Crystal record: Ta4Nb4C7P (Imm2)

This crystal was derived from TaNbN2 (Pmm2; itself made from NbN by substitution) by replacing N by P, then replacing 87.5% of the P by C in an ordered pattern.

We optimised the atoms and lattice with plane-wave PBE in GPAW, keeping the symmetry. For comparison we relaxed it with the machine-learned potential PET-OMat-S.

Computing times, on virtual CPUs of a shared server
Method | k-points | One run
PBE (GPAW) | 5×5×5 | 3.1 min on 4 CPUs
PET-OMat-S | n/a | under 1 s on 1 CPU
One run is the wall time to compute the 16-atom cell from scratch, at fixed geometry with those k-points, plus any analysis of its bands, orbitals and charges, which differs between methods.

The density of states is a broadened average over interpolated bands, and can be 20% or more from the value at the Fermi level itself. The formation energy's elemental references include diamond-cubic C and orthorhombic P.

The crystal is orthorhombic (Imm2). Its primitive cell in extended XYZ format, in Å:
16
Lattice="0 6.2033 0 -5.8635 0 0 2.9317 -3.1017 5.3649" pbc="T T T"
C 0 1.551 0.864
C -2.932 1.551 0.853
C 0 4.652 0.877
C 0 -0.021 3.607
C -2.932 -0.017 3.586
C 0 3.122 3.607
C -2.932 3.119 3.586
P -2.932 4.652 0.91
Nb -4.458 0.087 1.833
Nb -1.405 0.087 1.833
Nb -4.458 3.014 1.833
Nb -1.405 3.014 1.833
Ta 1.528 1.551 4.376
Ta -1.528 1.551 4.376
Ta 1.456 -1.551 4.472
Ta -1.456 -1.551 4.472

Property | PBE | PET-OMat-S
Formation energy (eV/atom) | −0.252 | −0.211
Volume per atom (Å³) | 12.20 | 12.30
Bulk modulus (GPa) | n/a | 243
Density of states within 0.4 eV of E_F (states/eV per atom) | 0.69 | n/a

It has no band gap in PBE, and the states at the Fermi level are mainly Nb d and Ta d.

At 0 K, PET-OMat-S finds no imaginary vibration at the zone centre. Its PBE energy of mixing from TaNbP2 and TaNbC2 in the Pmm2 structure is +72 meV/atom.